Relaxed structures: TiV2TaC4

In TiV2TaC4, every Ti atom was replaced by Mo, Hf or W. Each began in the structure of TiV2TaC4, and the atoms and the lattice relaxed within its symmetry.

TiV2TaC4 (Pmm2), relaxed in PBEsol (our DFT code):
{"group": "Pmm2", "cell": {"a": 3.006, "b": 4.262, "c": 6.009}, "sites": [["C", "1b", 0, 0.5, 0.0057], ["C", "1b", 0, 0.5, 0.4964], ["C", "1c", 0.5, 0, 0.2387], ["C", "1c", 0.5, 0, 0.7589], ["Ta", "1a", 0, 0, 0.4966], ["Ti", "1d", 0.5, 0.5, 0.7581], ["V", "1a", 0, 0, 0.0024], ["V", "1d", 0.5, 0.5, 0.2432]]}

TiV2TaC4 (Pmm2), relaxed in SOGGA (VASP):
{"group": "Pmm2", "cell": {"a": 3.001, "b": 4.256, "c": 5.998}, "sites": [["C", "1b", 0, 0.5, 0.0058], ["C", "1b", 0, 0.5, 0.4963], ["C", "1c", 0.5, 0, 0.2382], ["C", "1c", 0.5, 0, 0.7594], ["Ta", "1a", 0, 0, 0.4966], ["Ti", "1d", 0.5, 0.5, 0.7578], ["V", "1a", 0, 0, 0.0022], ["V", "1d", 0.5, 0.5, 0.2436]]}

TiV2TaC4 (Pmm2), relaxed in HSE06 (our DFT code):
{"group": "Pmm2", "cell": {"a": 3.01, "b": 4.255, "c": 6.016}, "sites": [["C", "1b", 0, 0.5, 0.0057], ["C", "1b", 0, 0.5, 0.497], ["C", "1c", 0.5, 0, 0.2381], ["C", "1c", 0.5, 0, 0.7589], ["Ta", "1a", 0, 0, 0.4956], ["Ti", "1d", 0.5, 0.5, 0.759], ["V", "1a", 0, 0, 0.0043], ["V", "1d", 0.5, 0.5, 0.2415]]}

MoV2TaC4 (Pmm2), relaxed in PBEsol (our DFT code):
{"group": "Pmm2", "cell": {"a": 3.014, "b": 4.28, "c": 6.019}, "sites": [["C", "1b", 0, 0.5, 0.0105], ["C", "1b", 0, 0.5, 0.4914], ["C", "1c", 0.5, 0, 0.2382], ["C", "1c", 0.5, 0, 0.7609], ["Mo", "1d", 0.5, 0.5, 0.7613], ["Ta", "1a", 0, 0, 0.4959], ["V", "1a", 0, 0, 0.004], ["V", "1d", 0.5, 0.5, 0.2377]]}

MoV2TaC4 (Pmm2), relaxed in SOGGA (VASP):
{"group": "Pmm2", "cell": {"a": 3.009, "b": 4.273, "c": 6.008}, "sites": [["C", "1b", 0, 0.5, 0.0105], ["C", "1b", 0, 0.5, 0.4913], ["C", "1c", 0.5, 0, 0.2379], ["C", "1c", 0.5, 0, 0.7613], ["Mo", "1d", 0.5, 0.5, 0.7611], ["Ta", "1a", 0, 0, 0.496], ["V", "1a", 0, 0, 0.0039], ["V", "1d", 0.5, 0.5, 0.2381]]}

MoV2TaC4 (Pmm2), relaxed in HSE06 (our DFT code):
{"group": "Pmm2", "cell": {"a": 3.019, "b": 4.266, "c": 6.019}, "sites": [["C", "1b", 0, 0.5, 0.0121], ["C", "1b", 0, 0.5, 0.491], ["C", "1c", 0.5, 0, 0.2378], ["C", "1c", 0.5, 0, 0.7612], ["Mo", "1d", 0.5, 0.5, 0.7631], ["Ta", "1a", 0, 0, 0.4959], ["V", "1a", 0, 0, 0.0039], ["V", "1d", 0.5, 0.5, 0.2351]]}

HfV2TaC4 (Pmm2), relaxed in r2SCAN (our DFT code):
{"group": "Pmm2", "cell": {"a": 3.082, "b": 4.38, "c": 6.168}, "sites": [["C", "1b", 0, 0.5, 0.0172], ["C", "1b", 0, 0.5, 0.4876], ["C", "1c", 0.5, 0, 0.2398], ["C", "1c", 0.5, 0, 0.7525], ["Hf", "1d", 0.5, 0.5, 0.7585], ["Ta", "1a", 0, 0, 0.4886], ["V", "1a", 0, 0, 0.0109], ["V", "1d", 0.5, 0.5, 0.245]]}

HfV2TaC4 (Pmm2), relaxed in PBEsol (our DFT code):
{"group": "Pmm2", "cell": {"a": 3.06, "b": 4.354, "c": 6.127}, "sites": [["C", "1b", 0, 0.5, 0.018], ["C", "1b", 0, 0.5, 0.4869], ["C", "1c", 0.5, 0, 0.2385], ["C", "1c", 0.5, 0, 0.7545], ["Hf", "1d", 0.5, 0.5, 0.7581], ["Ta", "1a", 0, 0, 0.4889], ["V", "1a", 0, 0, 0.0092], ["V", "1d", 0.5, 0.5, 0.246]]}

HfV2TaC4 (Pmm2), relaxed in SOGGA (VASP):
{"group": "Pmm2", "cell": {"a": 3.054, "b": 4.348, "c": 6.115}, "sites": [["C", "1b", 0, 0.5, 0.0181], ["C", "1b", 0, 0.5, 0.4869], ["C", "1c", 0.5, 0, 0.238], ["C", "1c", 0.5, 0, 0.7551], ["Hf", "1d", 0.5, 0.5, 0.7579], ["Ta", "1a", 0, 0, 0.489], ["V", "1a", 0, 0, 0.0087], ["V", "1d", 0.5, 0.5, 0.2462]]}

HfV2TaC4 (Pmm2), relaxed in HSE06 (our DFT code):
{"group": "Pmm2", "cell": {"a": 3.064, "b": 4.359, "c": 6.142}, "sites": [["C", "1b", 0, 0.5, 0.0194], ["C", "1b", 0, 0.5, 0.486], ["C", "1c", 0.5, 0, 0.2381], ["C", "1c", 0.5, 0, 0.7532], ["Hf", "1d", 0.5, 0.5, 0.759], ["Ta", "1a", 0, 0, 0.4879], ["V", "1a", 0, 0, 0.0119], ["V", "1d", 0.5, 0.5, 0.2445]]}

WV2TaC4 (Pmm2), relaxed in PBEsol (our DFT code):
{"group": "Pmm2", "cell": {"a": 3.019, "b": 4.283, "c": 6.024}, "sites": [["C", "1b", 0, 0.5, 0.0089], ["C", "1b", 0, 0.5, 0.4944], ["C", "1c", 0.5, 0, 0.2382], ["C", "1c", 0.5, 0, 0.7605], ["Ta", "1a", 0, 0, 0.4935], ["V", "1a", 0, 0, 0.0062], ["V", "1d", 0.5, 0.5, 0.2372], ["W", "1d", 0.5, 0.5, 0.7611]]}

WV2TaC4 (Pmm2), relaxed in SOGGA (VASP):
{"group": "Pmm2", "cell": {"a": 3.015, "b": 4.277, "c": 6.014}, "sites": [["C", "1b", 0, 0.5, 0.0091], ["C", "1b", 0, 0.5, 0.4941], ["C", "1c", 0.5, 0, 0.2378], ["C", "1c", 0.5, 0, 0.7609], ["Ta", "1a", 0, 0, 0.4936], ["V", "1a", 0, 0, 0.0059], ["V", "1d", 0.5, 0.5, 0.2378], ["W", "1d", 0.5, 0.5, 0.7609]]}

WV2TaC4 (Pmm2), relaxed in HSE06 (our DFT code):
{"group": "Pmm2", "cell": {"a": 3.027, "b": 4.268, "c": 6.027}, "sites": [["C", "1b", 0, 0.5, 0.0101], ["C", "1b", 0, 0.5, 0.4953], ["C", "1c", 0.5, 0, 0.2378], ["C", "1c", 0.5, 0, 0.7605], ["Ta", "1a", 0, 0, 0.4921], ["V", "1a", 0, 0, 0.0081], ["V", "1d", 0.5, 0.5, 0.2331], ["W", "1d", 0.5, 0.5, 0.7629]]}

HfV2TaC4 (Pmm2), held on the lattice of TiV2TaC4, relaxed in r2SCAN (our DFT code):
{"group": "Pmm2", "cell": {"a": 3.026, "b": 4.288, "c": 6.051}, "sites": [["C", "1b", 0, 0.5, 0.0178], ["C", "1b", 0, 0.5, 0.4873], ["C", "1c", 0.5, 0, 0.2382], ["C", "1c", 0.5, 0, 0.7546], ["Hf", "1d", 0.5, 0.5, 0.7585], ["Ta", "1a", 0, 0, 0.4889], ["V", "1a", 0, 0, 0.009], ["V", "1d", 0.5, 0.5, 0.2457]]}

HfV2TaC4 (Pmm2), held on the lattice of TiV2TaC4, relaxed in PBEsol (our DFT code):
{"group": "Pmm2", "cell": {"a": 3.006, "b": 4.262, "c": 6.009}, "sites": [["C", "1b", 0, 0.5, 0.0185], ["C", "1b", 0, 0.5, 0.4865], ["C", "1c", 0.5, 0, 0.237], ["C", "1c", 0.5, 0, 0.7565], ["Hf", "1d", 0.5, 0.5, 0.758], ["Ta", "1a", 0, 0, 0.4894], ["V", "1a", 0, 0, 0.0074], ["V", "1d", 0.5, 0.5, 0.2467]]}

HfV2TaC4 (Pmm2), held on the lattice of TiV2TaC4, relaxed in SOGGA (VASP):
{"group": "Pmm2", "cell": {"a": 3.001, "b": 4.256, "c": 5.998}, "sites": [["C", "1b", 0, 0.5, 0.0188], ["C", "1b", 0, 0.5, 0.4865], ["C", "1c", 0.5, 0, 0.2365], ["C", "1c", 0.5, 0, 0.757], ["Hf", "1d", 0.5, 0.5, 0.7578], ["Ta", "1a", 0, 0, 0.4895], ["V", "1a", 0, 0, 0.007], ["V", "1d", 0.5, 0.5, 0.2469]]}

HfV2TaC4 (Pmm2), held on the lattice of TiV2TaC4, relaxed in HSE06 (our DFT code):
{"group": "Pmm2", "cell": {"a": 3.01, "b": 4.255, "c": 6.016}, "sites": [["C", "1b", 0, 0.5, 0.0197], ["C", "1b", 0, 0.5, 0.4858], ["C", "1c", 0.5, 0, 0.2369], ["C", "1c", 0.5, 0, 0.7553], ["Hf", "1d", 0.5, 0.5, 0.7589], ["Ta", "1a", 0, 0, 0.4886], ["V", "1a", 0, 0, 0.0097], ["V", "1d", 0.5, 0.5, 0.2452]]}
